Orthorhombic Cs2Cu2Br3Cl3 from first principles

Cs2Cu2Br3Cl3 was modelled from Cs2Au2Br3Cl3 (Fmm2; itself made from CsAuBr3 by substitution) by replacing Au by Cu.

Method
VASP relaxed the cell in PBEsol, with PBE PAW potentials (Cl, Cu, Br, Cs_sv), a 500 eV cutoff, Gaussian smearing of 0.02 eV. That geometry also served for the hybrid HSE06 (VASP). A copy was also relaxed with the machine-learned potential PET-OMAD-S.

Computing times, on virtual CPUs of a shared server
Method | k-points | One run
PBEsol (VASP) | 4×4×4 | not given
r2SCAN+D3(BJ) (GPAW) | 4×4×4 | 6.4 min on 6 CPUs
HSE06 (VASP) | 2×2×2 | not given
PET-OMAD-S | n/a | under 1 s on 1 CPU
One run is the wall time to compute the 10-atom cell from scratch, at fixed geometry with those k-points, plus any analysis of its bands, orbitals and charges, which differs between methods.

The formation energy's elemental references include the Br2 molecule.

Structure
The crystal is orthorhombic (Fmm2). Its primitive cell in JSON:
{"lattice_angstrom": [[0.0, 5.3127, 5.1351], [5.0451, 0.0, 5.1351], [5.0451, 5.3127, 0.0]], "species": ["Cl", "Cl", "Cl", "Br", "Br", "Br", "Cs", "Cs", "Cu", "Cu"], "fractional": [[0.2947, 0.702, 0.298], [0.702, 0.2947, 0.7053], [0.2187, 0.2187, 0.7813], [0.2392, 0.7633, 0.7608], [0.7777, 0.7777, 0.2223], [0.7633, 0.2392, 0.2367], [0.7495, 0.7495, 0.7505], [0.2495, 0.2495, 0.2505], [0.0052, 0.0052, 0.9948], [0.5002, 0.5002, 0.4998]]}

Properties
Band gap (eV): PBEsol gives 0.11, HSE06 gives 0.26
Formation energy (eV/atom): PBEsol gives −1.148, PET-OMAD-S gives −1.136
Volume per atom (Å³): PBEsol gives 27.53, PET-OMAD-S gives 27.63
Bulk modulus (GPa): PET-OMAD-S gives 16

The PBEsol gap is so narrow that the bands may be crossed or inverted.

Stability
At 0 K, PET-OMAD-S finds no imaginary vibration in a supercell of 80 atoms.